V2MoCrN4 (P-6m2)

V2MoCrN4 was derived from Ta2MoCrN4 (P-6m2; itself made from MoN by substitution) by replacing Ta by V.

Structure relaxed by r2SCAN in our DFT code. Relaxed separately: the hybrid HSE06 (our DFT code) and PBEsol (our DFT code).

Computing times, on virtual CPUs of a shared AMD EPYC server
Method | k-points | One run
r2SCAN (our DFT code) | 15×15×3 | 30 s on 1 CPU
PBEsol (our DFT code) | 15×15×3 | 28 s on 1 CPU
TM (VASP) | 15×15×3 | not given
r2SCAN (our DFT code, second run) | 15×15×3 | 24 s on 1 CPU
HSE06 (our DFT code) | 12×12×3 | 46 s on 4 CPUs
RPA@r2SCAN (VASP) | n/a | not given
PBEsol+DMFT (w2dynamics) | 24×24×6 | not given
One run is the wall time to compute the 8-atom cell from scratch, at fixed geometry with those k-points, plus any analysis of its bands, orbitals and charges, which differs between methods. The RPA's time for a cell covers about twenty starts of its program, on the primitive cell and several k-meshes, which count as one run. DMFT's k-points and times are for primitive cells, which can have fewer atoms, and one run covers its bands and all the iterations of its loop.

The properties listed below are for a state with no moment on Cr. HSE06 tends to make a metal's bands too wide and its moments too large, so a GGA is often nearer to measurement. The density of states is a broadened average over interpolated bands, and can be 20% or more from the value at the Fermi level itself.

data_V2MoCrN4
_symmetry_space_group_name_H-M 'P-6m2'
_symmetry_Int_Tables_number 187
_cell_length_a 2.768
_cell_length_b 2.768
_cell_length_c 10.62
_cell_angle_alpha 90
_cell_angle_beta 90
_cell_angle_gamma 120
loop_
_atom_site_label
_atom_site_fract_x
_atom_site_fract_y
_atom_site_fract_z
N1 0.3333 0.6667 0.1322
N2 0.6667 0.3333 0.3808
Cr1 0 0 0.5
Mo1 0 0 0
V1 0 0 0.2585

Property | r2SCAN | HSE06 | PBEsol
Formation energy (eV/atom) | −0.855 | −0.640 | −0.953
Volume per atom (Å³) | 8.81 | 8.59 | 8.65
Bulk modulus (GPa) | n/a | n/a | 363
Density of states at E_F (states/eV per atom) | 0.48 | 0.35 | 0.48
Shear modulus (GPa) | n/a | n/a | 252
Debye temperature from elasticity (K) | n/a | n/a | 940

It has no band gap in r2SCAN, and the states at the Fermi level are mainly V d and Cr d. It has none in HSE06 either. The machine-learned potential SevenNet-l3i5 disagrees on the shear modulus, giving 130 GPa. The hybrid HISS+SOC in our DFT code has no result, as its electronic state failed the program's own checks. Dynamical mean-field theory (PBEsol+DMFT in w2dynamics; U = 5.7 eV and J = 0.7 eV on Cr d; U = 3.7 eV and J = 0.53 eV on Mo d; U = 5.8 eV and J = 0.64 eV on V d; a static U of 6 eV on N p) describes the paramagnet at 600 K. Such results depend on U and J, and some true Mott insulators stay metals. The paramagnet is a Fermi liquid. It has a mass enhancement of 1.4 and no large unscreened d moment.

At 0 K, the machine-learned potential SevenNet-l3i5 finds no imaginary vibration in a supercell of 32 atoms. The RPA's numerical error is about 5 meV per atom in a crystal with a clear gap and 15 in one without, or at times three times that, so it doesn't resolve smaller differences. Its formation energies count from magnetic elements whose own energies can be 0.1 to 0.2 eV per atom off. In RPA@r2SCAN (VASP), at the r2SCAN geometry, this crystal's formation energy from the elements is −0.766 eV/atom.